Relaxed structures: MnIr2Al3

Films of MnIr2Al3 were cut with (110) or (101) faces. Each has the bulk's composition, and bare surfaces. Indices refer to the conventional cell of the ordered crystal (P4/mmm). On the cubic axes of the simpler crystal in which Mn and Ir aren't told apart, (110) is of the type {110} and (101) is of the type {310}. The in-plane lattice was held at the bulk's, and all atoms relaxed.

MnIr2Al3 (P4/mmm), spin-polarized, relaxed in r2SCAN:
{"group": "P4/mmm", "cell": {"a": 2.925, "c": 9.492}, "sites": [["Al", "1d", 0.5, 0.5, 0.5], ["Al", "2h", 0.5, 0.5, 0.1729], ["Ir", "2g", 0, 0, 0.3369], ["Mn", "1a", 0, 0, 0]]}

MnIr2Al3 (P4/mmm), spin-polarized, relaxed in r2SCAN+rVV10:
{"group": "P4/mmm", "cell": {"a": 2.919, "c": 9.455}, "sites": [["Al", "1d", 0.5, 0.5, 0.5], ["Al", "2h", 0.5, 0.5, 0.1722], ["Ir", "2g", 0, 0, 0.3367], ["Mn", "1a", 0, 0, 0]]}

The (110) surface of MnIr2Al3 (P4/mmm), 8.3 Å film, spin-polarized, relaxed in r2SCAN:
24
Lattice="9.4938 0 0 0 4.1365 0 0 0 19.252" pbc="T T F"
Al 4.747 0 6.265
Al 1.874 0 6.387
Al 7.62 0 6.387
Mn 0 2.068 6.437
Ir 3.236 2.068 6.557
Ir 6.258 2.068 6.557
Mn 0 0 8.567
Ir 3.226 0 8.615
Ir 6.268 0 8.615
Al 1.735 2.068 8.573
Al 4.747 2.068 8.557
Al 7.759 2.068 8.573
Ir 3.226 2.068 10.637
Ir 6.268 2.068 10.637
Al 1.735 0 10.679
Al 4.747 0 10.695
Al 7.759 0 10.679
Mn 0 2.068 10.685
Ir 3.236 0 12.695
Ir 6.258 0 12.695
Mn 0 0 12.815
Al 1.874 2.068 12.865
Al 7.62 2.068 12.865
Al 4.747 2.068 12.987

The (110) surface of MnIr2Al3 (P4/mmm), 8.3 Å film, spin-polarized, relaxed in PBEsol:
24
Lattice="8.9743 0 0 0 4.168 0 0 0 19.252" pbc="T T F"
Al 1.613 0 6.316
Al 4.487 0 6.321
Al 7.362 0 6.316
Mn 0 2.084 6.579
Ir 2.957 2.084 6.58
Ir 6.018 2.084 6.58
Mn 0 0 8.397
Ir 2.974 0 8.601
Ir 6.001 0 8.601
Al 1.465 2.084 8.627
Al 4.487 2.084 8.575
Al 7.51 2.084 8.627
Al 1.465 0 10.624
Al 7.51 0 10.624
Al 4.487 0 10.677
Ir 2.974 2.084 10.651
Ir 6.001 2.084 10.651
Mn 0 2.084 10.855
Mn 0 0 12.673
Ir 2.957 0 12.672
Ir 6.018 0 12.672
Al 1.613 2.084 12.935
Al 4.487 2.084 12.931
Al 7.362 2.084 12.935

The (110) surface of MnIr2Al3 (P4/mmm), 8.3 Å film, spin-polarized, relaxed in r2SCAN+rVV10:
24
Lattice="9.4587 0 0 0 4.1273 0 0 0 19.252" pbc="T T F"
Al 4.729 0 6.266
Al 1.857 0 6.387
Al 7.602 0 6.387
Mn 0 2.064 6.445
Ir 3.222 2.064 6.565
Ir 6.237 2.064 6.565
Mn 0 0 8.565
Ir 3.21 0 8.617
Ir 6.249 0 8.617
Al 1.716 2.064 8.576
Al 4.729 2.064 8.563
Al 7.743 2.064 8.576
Ir 3.21 2.064 10.635
Ir 6.249 2.064 10.635
Al 1.716 0 10.676
Al 4.729 0 10.689
Al 7.743 0 10.676
Mn 0 2.064 10.687
Ir 3.222 0 12.687
Ir 6.237 0 12.687
Mn 0 0 12.807
Al 1.857 2.064 12.865
Al 7.602 2.064 12.865
Al 4.729 2.064 12.986

The (101) surface of MnIr2Al3 (P4/mmm), 11.2 Å film, spin-polarized, relaxed in r2SCAN:
24
Lattice="9.9325 0 0 0 2.925 0 0 0 23.3031" pbc="T T F"
Al 0.832 1.462 6.615
Ir 5.936 0 6.711
Mn 8.653 0 7.153
Al 3.991 1.462 7.367
Ir 2.032 0 8.278
Al 6.815 1.462 8.482
Al 0.028 1.462 9.256
Ir 4.88 0 9.386
Al 2.975 1.462 10.234
Mn 7.958 0 10.301
Ir 1.077 0 11.142
Al 5.932 1.462 11.188
Al 9.099 1.462 12.115
Ir 4.021 0 12.161
Mn 7.072 0 13.002
Al 2.123 1.462 13.069
Ir 0.218 0 13.917
Al 5.07 1.462 14.047
Al 8.215 1.462 14.821
Ir 3.066 0 15.025
Al 1.107 1.462 15.936
Mn 6.378 0 16.15
Ir 9.094 0 16.592
Al 4.266 1.462 16.688

The (101) surface of MnIr2Al3 (P4/mmm), 11.2 Å film, spin-polarized, relaxed in PBEsol:
24
Lattice="9.4459 0 0 0 2.9472 0 0 0 23.3031" pbc="T T F"
Al 0.87 1.474 6.575
Ir 5.911 0 6.716
Mn 8.439 0 7.268
Al 3.95 1.474 7.324
Ir 1.994 0 8.265
Al 6.703 1.474 8.525
Al 9.444 1.474 9.249
Ir 4.759 0 9.364
Al 2.875 1.474 10.231
Mn 7.625 0 10.31
Ir 0.997 0 11.148
Al 5.754 1.474 11.198
Al 8.54 1.474 12.105
Ir 3.851 0 12.155
Mn 6.669 0 12.993
Al 1.973 1.474 13.072
Ir 0.089 0 13.939
Al 4.85 1.474 14.054
Al 7.591 1.474 14.778
Ir 2.854 0 15.038
Mn 5.854 0 16.035
Al 0.898 1.474 15.979
Ir 8.382 0 16.587
Al 3.978 1.474 16.728

The (101) surface of MnIr2Al3 (P4/mmm), 11.2 Å film, spin-polarized, relaxed in r2SCAN+rVV10:
24
Lattice="9.8972 0 0 0 2.9184 0 0 0 23.3031" pbc="T T F"
Al 0.838 1.459 6.613
Ir 5.926 0 6.719
Mn 8.627 0 7.147
Al 3.979 1.459 7.37
Ir 2.023 0 8.289
Al 6.806 1.459 8.491
Al 0.019 1.459 9.254
Ir 4.867 0 9.387
Al 2.967 1.459 10.238
Mn 7.93 0 10.311
Ir 1.071 0 11.143
Al 5.913 1.459 11.188
Al 9.064 1.459 12.115
Ir 4.008 0 12.16
Mn 7.046 0 12.992
Al 2.112 1.459 13.065
Ir 0.212 0 13.916
Al 5.06 1.459 14.049
Al 8.171 1.459 14.812
Ir 3.056 0 15.014
Al 1.101 1.459 15.933
Mn 6.349 0 16.156
Ir 9.05 0 16.584
Al 4.241 1.459 16.69
